TiW2Ge3Si3 (Cm)

This crystal was derived from VW2Ge3Si3 (Cm; itself made from WSi2 by substitution) by replacing V by Ti.

How was it computed?
PBEsol: plane-wave DFT, gave the structure
PET-OMAD-S: machine-learned potential, relaxed for itself

Computing times, on virtual CPUs of a shared Intel Xeon (Granite Rapids) server
Method | k-points | One run
PBEsol | 11×11×11 | 2.3 min on 6 CPUs
PET-OMAD-S | n/a | under 1 s on 1 CPU
One run is the wall time to compute the 9-atom cell from scratch, at fixed geometry with those k-points, plus any analysis of its bands, orbitals and charges, which differs between methods.

The density of states is a broadened average over interpolated bands, and can be 20% or more from the value at the Fermi level itself.

What does the calculation predict?
Property | Method and value
Formation energy (eV/atom) | PBEsol gives −0.313, PET-OMAD-S gives −0.299
Volume per atom (Å³) | PBEsol gives 14.30, PET-OMAD-S gives 14.31
Bulk modulus (GPa) | PET-OMAD-S gives 169
Density of states at E_F (states/eV per atom) | PBEsol gives 0.31

It has no band gap in PBEsol, and the states at the Fermi level are mainly W d and Ti d.

What is known of its stability?
At 0 K, PET-OMAD-S finds no imaginary vibration in a supercell of 18 atoms.

Where are the atoms?
The crystal is monoclinic (Cm). Its primitive cell in POSCAR format:
TiW2Ge3Si3
1.0
0.8135 -3.1556 0
5.7316 3.1602 -0.0141
0.7481 1.8755 6.2277
Si Ti Ge W
3 1 3 2
Direct
0.0015 0.3405 0.6626
0.9978 0.6557 0.3399
0.6631 0.3286 0.9975
0.6648 0.6639 0.6657
0.3339 0.6671 0.0007
0.337 0.0029 0.671
0.663 0.9964 0.3296
0.0034 0.007 0.9997
0.3355 0.3378 0.3331